Crystal record: Rb2YScSe3S (Pm)

Rb2YScSe3S was built from Rb2YScSe4 (P2/m) by replacing 25% of the Se by S in an ordered pattern.

Method
Our DFT code relaxed the cell in HSE06, with our DFT code's soft PAW datasets, plane waves to 420 eV, Gaussian smearing of 0.02 eV. A copy was also relaxed with r2SCAN (our DFT code) and the machine-learned potential SevenNet-0.

Computing times, on virtual CPUs of a shared AMD EPYC server
Method | k-points | One run
HSE06 (our DFT code) | 4×7×4 | 69 s on 4 CPUs
r2SCAN (our DFT code) | 4×7×4 | 76 s on 1 CPU
SCAN (GPAW) | 4×7×4 | not given
SevenNet-0 | n/a | under 1 s on 1 CPU
One run is the wall time to compute the 8-atom cell from scratch, at fixed geometry with those k-points, plus any analysis of its bands, orbitals and charges, which differs between methods.

The formation energy's elemental references include the S8 molecule.

Structure
The crystal is monoclinic, Pm (No. 6), with a = 7.071 Å, b = 4.085 Å, c = 8.207 Å, β = 107.0°. Its sites are Sc 1a (0.497, 0, 0.504); S 1a (0.240, 0, 0.683); Se 1a (0.757, 0, 0.308), 1b (0.282, 1/2, 0.311), 1b (0.722, 1/2, 0.694); Rb 1a (0.003, 0, 0.001), 1b (0.492, 1/2, 0.994); Y 1b (0.006, 1/2, 0.505). Y has 2 S at 2.76 and 4 Se at 2.85 to 2.88 Å; Sc has 1 S at 2.64 and 5 Se at 2.76 to 2.78 Å.

Properties
Property | Method and value
Band gap (eV) | HSE06 gives 2.60, r2SCAN gives 2.03
Formation energy (eV/atom) | HSE06 gives −1.903, r2SCAN gives −1.981, SevenNet-0 gives −1.709
Volume per atom (Å³) | HSE06 gives 28.34, r2SCAN gives 28.35, SevenNet-0 gives 28.99
Bulk modulus (GPa) | SevenNet-0 gives 38
Harmonic-mean hole mass (m_e) | r2SCAN gives 0.48
Shear modulus (GPa) | SevenNet-0 gives 20

In HSE06 the gap is direct.

Stability
At 0 K, HSE06 finds no imaginary vibration at the zone centre.